TaNb2WTe8 (P-6m2)

This crystal was modelled from TaNb2WS8 (P-6m2; itself made from WS2 by substitution) by replacing S by Te.

Method
Structure relaxed by r2SCAN+rVV10 in the program VASP. Also run on that structure: the hybrid HSE06 (VASP) and LDA (GPAW). Relaxed separately: rev-vdW-DF2 (VASP).

Computing times, on virtual CPUs of a shared Intel Xeon server
Method | k-points | One run
r2SCAN+rVV10 (VASP) | 10×10×1 | not given
rev-vdW-DF2 (VASP) | 10×10×1 | not given
LDA (GPAW) | 10×10×1 | 2.3 min on 2 CPUs
r2SCAN-L (VASP) | 10×10×1 | not given
MS2 (VASP) | 10×10×1 | not given
HSE06 (VASP) | 10×10×1 | not given
PBEsol+DMFT (w2dynamics) | 10×10×1 | not given
One run is the wall time to compute the 12-atom cell from scratch, at fixed geometry with those k-points, plus any analysis of its bands, orbitals and charges, which differs between methods. HSE06 (VASP) takes its exact exchange from every second k-point along each axis. DMFT's k-points and times are for primitive cells, which can have fewer atoms, and one run covers its bands and all the iterations of its loop.

HSE06 tends to make a metal's bands too wide and its moments too large, so a GGA is often nearer to measurement. The density of states is a broadened average over interpolated bands, and can be 20% or more from the value at the Fermi level itself.

Properties
Property | r2SCAN+rVV10 | HSE06 | rev-vdW-DF2 | LDA
Formation energy (eV/atom) | −0.371 | n/a | n/a | n/a
Volume per atom (Å³) | 27.10 | n/a | 26.42 | n/a
Density of states within 0.4 eV of E_F (states/eV per atom) | 0.58 | 0.46 | 0.64 | 0.64

It has no band gap in r2SCAN+rVV10, and the states at the Fermi level are mainly Nb d, Te p and Ta d. It has none in HSE06 either. Dynamical mean-field theory (PBEsol+DMFT in w2dynamics; U = 3 eV and J = 0.48 eV on Nb d; a static U of 2 eV on Te p) describes the paramagnet at 600 K. Such results depend on U and J, and some true Mott insulators stay metals. The paramagnet is a Fermi liquid. It has a mass enhancement of 1.1 and no large unscreened d moment.

Structure
data_TaNb2WTe8
_symmetry_space_group_name_H-M 'P-6m2'
_symmetry_Int_Tables_number 187
_cell_length_a 3.651
_cell_length_b 3.651
_cell_length_c 28.169
_cell_angle_alpha 90
_cell_angle_beta 90
_cell_angle_gamma 120
loop_
_atom_site_label
_atom_site_fract_x
_atom_site_fract_y
_atom_site_fract_z
Te1 0.3333 0.6667 0.065
Te2 0.6667 0.3333 0.3165
Te3 0.6667 0.3333 0.1861
Te4 0.3333 0.6667 0.4375
Nb1 0.3333 0.6667 0.2513
Ta1 0.6667 0.3333 0
W1 0.6667 0.3333 0.5